Relaxed structures: CaSi2

Films of CaSi2 with (11-20) faces were cut to different thicknesses. Each has the bulk's composition, and bare surfaces. The in-plane lattice was held at the bulk's, and all atoms relaxed.

CaSi2 (R-3m), relaxed in vdW-DF (SIESTA):
{"group": "R-3m", "cell": {"a": 3.902, "c": 15.903}, "sites": [["Ca", "3a", 0, 0, 0], ["Si", "6c", 0, 0, 0.1982]]}

The (11-20) surface of CaSi2 (R-3m), 3.8 Å film, relaxed in r2SCAN (VASP):
6
Lattice="5.7278 0.0077 0 -2.5778 6.1245 0 0 0 14.9056" pbc="T T F"
Ca -1.289 3.062 6.457
Si 1.446 1.898 6.728
Si 1.704 4.234 6.728
Si 2.993 1.172 8.177
Si 0.157 4.961 8.177
Ca 0 0 8.448

The (11-20) surface of CaSi2 (R-3m), 3.8 Å film, relaxed in PBEsol (VASP):
6
Lattice="5.6719 0 0 -2.5608 6.0841 0 0 0 14.9056" pbc="T T F"
Ca -1.28 3.042 6.454
Si 1.42 1.87 6.716
Si 1.691 4.214 6.716
Si 2.971 1.172 8.19
Si 0.14 4.912 8.19
Ca 0 0 8.452

The (11-20) surface of CaSi2 (R-3m), 3.8 Å film, relaxed in vdW-DF (SIESTA):
6
Lattice="5.7597 -0.0199 0 -2.6219 6.2291 0 0 0 14.9056" pbc="T T F"
Ca -1.311 3.115 6.493
Si 1.462 1.896 6.657
Si 1.676 4.313 6.657
Si 2.987 1.198 8.248
Si 0.151 5.011 8.248
Ca 0 0 8.412

The (11-20) surface of CaSi2 (R-3m), 5.7 Å film, relaxed in r2SCAN (VASP):
9
Lattice="5.7278 0.0077 0 -2.5778 6.1245 0 0 0 16.8112" pbc="T T F"
Ca -1.289 3.062 6.592
Si 1.399 1.92 6.97
Si 1.751 4.212 6.97
Ca 0 0 8.406
Si 3.018 1.143 8.406
Si 0.132 4.989 8.406
Si 1.399 1.92 9.841
Si 1.751 4.212 9.841
Ca -1.289 3.062 10.219

The (11-20) surface of CaSi2 (R-3m), 5.7 Å film, relaxed in PBEsol (VASP):
9
Lattice="5.6719 0 0 -2.5608 6.0841 0 0 0 16.8112" pbc="T T F"
Ca -1.28 3.042 6.597
Si 1.376 1.894 6.956
Si 1.735 4.191 6.956
Ca 0 0 8.406
Si 2.998 1.139 8.406
Si 0.113 4.945 8.406
Si 1.376 1.894 9.855
Si 1.735 4.191 9.855
Ca -1.28 3.042 10.215

The (11-20) surface of CaSi2 (R-3m), 5.7 Å film, relaxed in vdW-DF (SIESTA):
9
Lattice="5.7597 -0.0199 0 -2.6219 6.2291 0 0 0 16.8112" pbc="T T F"
Ca -1.311 3.115 6.48
Si 1.474 1.92 6.595
Si 1.664 4.289 6.595
Ca 0 0 8.406
Si 2.916 1.212 8.406
Si 0.222 4.997 8.406
Si 1.474 1.92 10.216
Si 1.664 4.289 10.216
Ca -1.311 3.115 10.331

The (11-20) surface of CaSi2 (R-3m), 7.6 Å film, relaxed in r2SCAN (VASP):
12
Lattice="5.7278 0.0077 0 -2.5778 6.1245 0 0 0 18.7168" pbc="T T F"
Ca -1.289 3.062 6.431
Si 1.447 1.921 6.657
Si 1.703 4.211 6.657
Ca 0 0 8.385
Si 2.878 1.212 8.377
Si 0.272 4.92 8.377
Si 1.561 1.858 10.34
Ca -1.289 3.062 10.332
Si 1.589 4.274 10.34
Si 2.991 1.149 12.06
Si 0.159 4.983 12.06
Ca 0 0 12.285

The (11-20) surface of CaSi2 (R-3m), 7.6 Å film, relaxed in PBEsol (VASP):
12
Lattice="5.6719 0 0 -2.5608 6.0841 0 0 0 18.7168" pbc="T T F"
Ca -1.28 3.042 6.463
Si 1.407 1.895 6.683
Si 1.705 4.189 6.683
Ca 0 0 8.409
Si 2.866 1.207 8.39
Si 0.245 4.878 8.39
Si 1.525 1.835 10.326
Ca -1.28 3.042 10.307
Si 1.586 4.249 10.326
Si 2.985 1.147 12.033
Si 0.126 4.937 12.033
Ca 0 0 12.253

The (11-20) surface of CaSi2 (R-3m), 7.6 Å film, relaxed in vdW-DF (SIESTA):
12
Lattice="5.7597 -0.0199 0 -2.6219 6.2291 0 0 0 18.7168" pbc="T T F"
Ca -1.311 3.115 6.408
Si 1.481 1.92 6.519
Si 1.656 4.29 6.519
Ca 0 0 8.343
Si 2.899 1.231 8.356
Si 0.239 4.978 8.356
Si 1.55 1.864 10.36
Ca -1.311 3.115 10.374
Si 1.588 4.346 10.36
Si 2.967 1.175 12.198
Si 0.17 5.034 12.198
Ca 0 0 12.309

The (11-20) surface of CaSi2 (R-3m), 9.5 Å film, relaxed in r2SCAN (VASP):
15
Lattice="5.7278 0.0077 0 -2.5778 6.1245 0 0 0 20.6224" pbc="T T F"
Ca -1.289 3.062 6.388
Si 1.501 1.925 6.611
Si 1.649 4.207 6.611
Ca 0 0 8.345
Si 2.876 1.205 8.381
Si 0.274 4.928 8.381
Si 1.592 1.864 10.311
Ca -1.289 3.062 10.311
Si 1.558 4.268 10.311
Si 2.876 1.205 12.242
Si 0.274 4.928 12.242
Ca 0 0 12.277
Si 1.501 1.925 14.011
Si 1.649 4.207 14.011
Ca -1.289 3.062 14.234

The (11-20) surface of CaSi2 (R-3m), 9.5 Å film, relaxed in PBEsol (VASP):
15
Lattice="5.6719 0 0 -2.5608 6.0841 0 0 0 20.6224" pbc="T T F"
Ca -1.28 3.042 6.438
Si 1.458 1.899 6.643
Si 1.653 4.185 6.643
Ca 0 0 8.377
Si 2.863 1.199 8.397
Si 0.248 4.885 8.397
Si 1.557 1.841 10.311
Ca -1.28 3.042 10.311
Si 1.554 4.243 10.311
Ca 0 0 12.246
Si 2.863 1.199 12.225
Si 0.248 4.885 12.225
Si 1.458 1.899 13.98
Si 1.653 4.185 13.98
Ca -1.28 3.042 14.184

The (11-20) surface of CaSi2 (R-3m), 9.5 Å film, relaxed in vdW-DF (SIESTA):
15
Lattice="5.7597 -0.0199 0 -2.6219 6.2291 0 0 0 20.6224" pbc="T T F"
Ca -1.311 3.115 6.373
Si 1.487 1.929 6.503
Si 1.651 4.28 6.503
Ca 0 0 8.313
Si 2.901 1.223 8.342
Si 0.236 4.986 8.342
Si 1.561 1.875 10.311
Ca -1.311 3.115 10.311
Si 1.577 4.335 10.311
Ca 0 0 12.31
Si 2.901 1.223 12.28
Si 0.236 4.986 12.28
Si 1.487 1.929 14.119
Si 1.651 4.28 14.119
Ca -1.311 3.115 14.249
